Relaxed structures: MnFe4

In MnFe4, a fraction x of the Fe atoms was replaced by Co. Every composition used one cell of 10 atoms with 8 of these sites, and the atoms and the lattice relaxed.

MnFe4 (P-1), spin-polarized, relaxed in PBEsol (VASP):
{"group": "P-1", "cell": {"a": 2.396, "b": 3.944, "c": 6.079, "alpha": 108.89, "beta": 97.62, "gamma": 90.03}, "sites": [["Fe", "2i", 0.2022, 0.3006, 0.6013], ["Fe", "2i", 0.4015, 0.0994, 0.199], ["Mn", "1c", 0, 0.5, 0]]}

MnCo4 (P-1), spin-polarized, relaxed in PBEsol (VASP):
{"group": "P-1", "cell": {"a": 2.423, "b": 3.936, "c": 6.043, "alpha": 108.99, "beta": 98.45, "gamma": 90.03}, "sites": [["Co", "2i", 0.1671, 0.3002, 0.6002], ["Co", "2i", 0.3969, 0.1014, 0.2029], ["Mn", "1c", 0, 0.5, 0]]}
